Trigonal BeCd5O6 from first principles

This crystal was modelled from BeZn5Te6 (P3m1; itself made from ZnTe by substitution) by replacing Zn by Cd, then replacing Te by O.

The geometry is from HSE06 (VASP, 520 eV cutoff) under symmetry constraints. Values from r2SCAN (VASP) and the machine-learned potential SevenNet-l3i5 follow a separate relaxation.

Computing times, on virtual CPUs of a shared AMD EPYC server
Method | k-points | One run
HSE06 (VASP) | 5×5×1 | 7.5 min on 12 CPUs
r2SCAN (VASP) | 10×10×2 | 3 min on 4 CPUs
MS0 (VASP) | 10×10×2 | 4.3 min on 2 CPUs
revTPSS (VASP) | 10×10×2 | 12 min on 4 CPUs
SevenNet-l3i5 | n/a | under 1 s on 1 CPU
One run is the wall time to compute the 12-atom cell from scratch, at fixed geometry with those k-points, plus any analysis of its bands, orbitals and charges, which differs between methods. Semilocal runs correct the energies, forces and stresses of HSE06 (VASP) for a coarse k-mesh, and a single run's time leaves them out.

A machine-learned potential finds that this structure, once disturbed, distorts and gains at least 125 meV per atom. The HSE06 k-mesh is coarse, which can put its gap about 0.05 eV off.

The crystal is trigonal (P3m1). Its primitive cell in POSCAR format:
BeCd5O6
1.0
0 -3.017 1.7419
0 3.017 1.7419
-17.1308 0 0
Be Cd O
1 5 6
Direct
0.3333 0.6667 0.0101
0.6667 0.3333 0.146
0.3333 0.6667 0.3233
0.6667 0.3333 0.5005
0.3333 0.6667 0.6777
0.6667 0.3333 0.8553
0.3333 0.6667 0.0989
0.6667 0.3333 0.2729
0.3333 0.6667 0.4502
0.6667 0.3333 0.6274
0.3333 0.6667 0.8046
0.6667 0.3333 0.983

Property | HSE06 | r2SCAN | SevenNet-l3i5
Band gap (eV) | 1.32 | 0.38 | n/a
Formation energy (eV/atom) | −1.153 | −1.302 | −1.123
Volume per atom (Å³) | 15.00 | 14.92 | 15.55
Harmonic-mean electron mass (m_e) | 0.209 | 0.114 | n/a

In HSE06 the gap is direct; the valence edge is mainly O p; the conduction edge is mainly Cd s and O s. RevTPSS in the program VASP disagrees on the band gap, giving 0.00 eV. PBEsol in the program VASP disagrees on the band gap, giving 0.00 eV.

At 0 K, SevenNet-l3i5 finds it unstable, with imaginary vibration at the zone centre (down to 325i cm⁻¹).